Relaxed structures: Ga4Cl7

Hydrostatic pressure was applied to Ga4Cl7. The atoms and the lattice relaxed at each pressure.

Ga4Cl7 (R-3m), at 2 GPa, relaxed in r2SCAN (VASP):
{"group": "R-3m", "cell": {"a": 6.717, "c": 41.188}, "sites": [["Cl", "6c", 0, 0, 0.3435], ["Cl", "18h", 0.0035, 0.5018, 0.1337], ["Cl", "18h", 0.016, 0.508, 0.606], ["Ga", "3a", 0, 0, 0], ["Ga", "3b", 0, 0, 0.5], ["Ga", "6c", 0, 0, 0.1489], ["Ga", "6c", 0, 0, 0.2907], ["Ga", "6c", 0, 0, 0.416]]}

Ga4Cl7 (R-3m), at 2 GPa, relaxed in PBEsol (VASP):
{"group": "R-3m", "cell": {"a": 6.619, "c": 40.577}, "sites": [["Cl", "6c", 0, 0, 0.3446], ["Cl", "18h", 0, 0.5, 0.8667], ["Cl", "18h", 0.0202, 0.5101, 0.6059], ["Ga", "3a", 0, 0, 0], ["Ga", "3b", 0, 0, 0.5], ["Ga", "6c", 0, 0, 0.1483], ["Ga", "6c", 0, 0, 0.2911], ["Ga", "6c", 0, 0, 0.4157]]}

Ga4Cl7 (R-3m), at 4 GPa, relaxed in r2SCAN (VASP):
{"group": "R-3m", "cell": {"a": 6.584, "c": 40.242}, "sites": [["Cl", "6c", 0, 0, 0.3441], ["Cl", "18h", 0.0015, 0.5008, 0.8667], ["Cl", "18h", 0.0203, 0.5101, 0.6051], ["Ga", "3a", 0, 0, 0], ["Ga", "3b", 0, 0, 0.5], ["Ga", "6c", 0, 0, 0.1457], ["Ga", "6c", 0, 0, 0.2904], ["Ga", "6c", 0, 0, 0.4159]]}

Ga4Cl7 (R-3m), at 4 GPa, relaxed in PBEsol (VASP):
{"group": "R-3m", "cell": {"a": 6.491, "c": 39.664}, "sites": [["Cl", "6c", 0, 0, 0.345], ["Cl", "18h", 0.0051, 0.5025, 0.867], ["Cl", "18h", 0.0244, 0.5122, 0.6048], ["Ga", "3a", 0, 0, 0], ["Ga", "3b", 0, 0, 0.5], ["Ga", "6c", 0, 0, 0.1452], ["Ga", "6c", 0, 0, 0.2905], ["Ga", "6c", 0, 0, 0.4157]]}

Ga4Cl7 (R-3m), at 6 GPa, relaxed in r2SCAN (VASP):
{"group": "R-3m", "cell": {"a": 6.485, "c": 39.588}, "sites": [["Cl", "6c", 0, 0, 0.3447], ["Cl", "18h", 0.0049, 0.5025, 0.8669], ["Cl", "18h", 0.0233, 0.5116, 0.6046], ["Ga", "3a", 0, 0, 0], ["Ga", "3b", 0, 0, 0.5], ["Ga", "6c", 0, 0, 0.1438], ["Ga", "6c", 0, 0, 0.2903], ["Ga", "6c", 0, 0, 0.4159]]}

Ga4Cl7 (R-3m), at 6 GPa, relaxed in PBEsol (VASP):
{"group": "R-3m", "cell": {"a": 6.396, "c": 39.025}, "sites": [["Cl", "6c", 0, 0, 0.3455], ["Cl", "18h", 0.0085, 0.5043, 0.8673], ["Cl", "18h", 0.027, 0.5135, 0.6041], ["Ga", "3a", 0, 0, 0], ["Ga", "3b", 0, 0, 0.5], ["Ga", "6c", 0, 0, 0.1432], ["Ga", "6c", 0, 0, 0.2903], ["Ga", "6c", 0, 0, 0.4158]]}
